Relaxed structures: WNi2

In WNi2, every Ni atom was replaced by Rh, Ir or Pt. Each began in the structure of WNi2, and the atoms and the lattice relaxed within its symmetry.

WNi2 (Cmcm), relaxed in PBEsol (our DFT code):
{"group": "Cmcm", "cell": {"a": 7.676, "b": 4.464, "c": 4.199}, "sites": [["Ni", "8g", 0.1714, 0.3257, 0.75], ["W", "4c", 0, 0.1946, 0.25]]}

WNi2 (Cmcm), relaxed in LDA (VASP):
{"group": "Cmcm", "cell": {"a": 7.612, "b": 4.432, "c": 4.161}, "sites": [["Ni", "8g", 0.1718, 0.3263, 0.75], ["W", "4c", 0, 0.1945, 0.25]]}

WRh2 (Cmcm), relaxed in PBEsol (our DFT code):
{"group": "Cmcm", "cell": {"a": 8.189, "b": 4.781, "c": 4.32}, "sites": [["Rh", "8g", 0.1691, 0.3353, 0.75], ["W", "4c", 0, 0.1764, 0.25]]}

WRh2 (Cmcm), relaxed in LDA (VASP):
{"group": "Cmcm", "cell": {"a": 8.139, "b": 4.753, "c": 4.291}, "sites": [["Rh", "8g", 0.1692, 0.3356, 0.75], ["W", "4c", 0, 0.1759, 0.25]]}

WIr2 (Cmcm), relaxed in r2SCAN (our DFT code):
{"group": "Cmcm", "cell": {"a": 8.307, "b": 4.847, "c": 4.361}, "sites": [["Ir", "8g", 0.1697, 0.3371, 0.75], ["W", "4c", 0, 0.1725, 0.25]]}

WIr2 (Cmcm), relaxed in PBEsol (our DFT code):
{"group": "Cmcm", "cell": {"a": 8.28, "b": 4.824, "c": 4.349}, "sites": [["Ir", "8g", 0.1693, 0.3365, 0.75], ["W", "4c", 0, 0.1727, 0.25]]}

WIr2 (Cmcm), relaxed in LDA (VASP):
{"group": "Cmcm", "cell": {"a": 8.253, "b": 4.809, "c": 4.334}, "sites": [["Ir", "8g", 0.169, 0.3362, 0.75], ["W", "4c", 0, 0.1719, 0.25]]}

WPt2 (Cmcm), relaxed in LDA (VASP):
{"group": "Cmcm", "cell": {"a": 8.247, "b": 4.792, "c": 4.495}, "sites": [["Pt", "8g", 0.1644, 0.3225, 0.75], ["W", "4c", 0, 0.1799, 0.25]]}

WIr2 (Cmcm), held on the lattice of WNi2, relaxed in r2SCAN (our DFT code):
{"group": "Cmcm", "cell": {"a": 7.692, "b": 4.477, "c": 4.213}, "sites": [["Ir", "8g", 0.1685, 0.3354, 0.75], ["W", "4c", 0, 0.1703, 0.25]]}

WIr2 (Cmcm), held on the lattice of WNi2, relaxed in PBEsol (our DFT code):
{"group": "Cmcm", "cell": {"a": 7.675, "b": 4.464, "c": 4.199}, "sites": [["Ir", "8g", 0.1683, 0.335, 0.75], ["W", "4c", 0, 0.1703, 0.25]]}

WIr2 (Cmcm), held on the lattice of WNi2, relaxed in LDA (VASP):
{"group": "Cmcm", "cell": {"a": 7.612, "b": 4.432, "c": 4.161}, "sites": [["Ir", "8g", 0.168, 0.3349, 0.75], ["W", "4c", 0, 0.1695, 0.25]]}
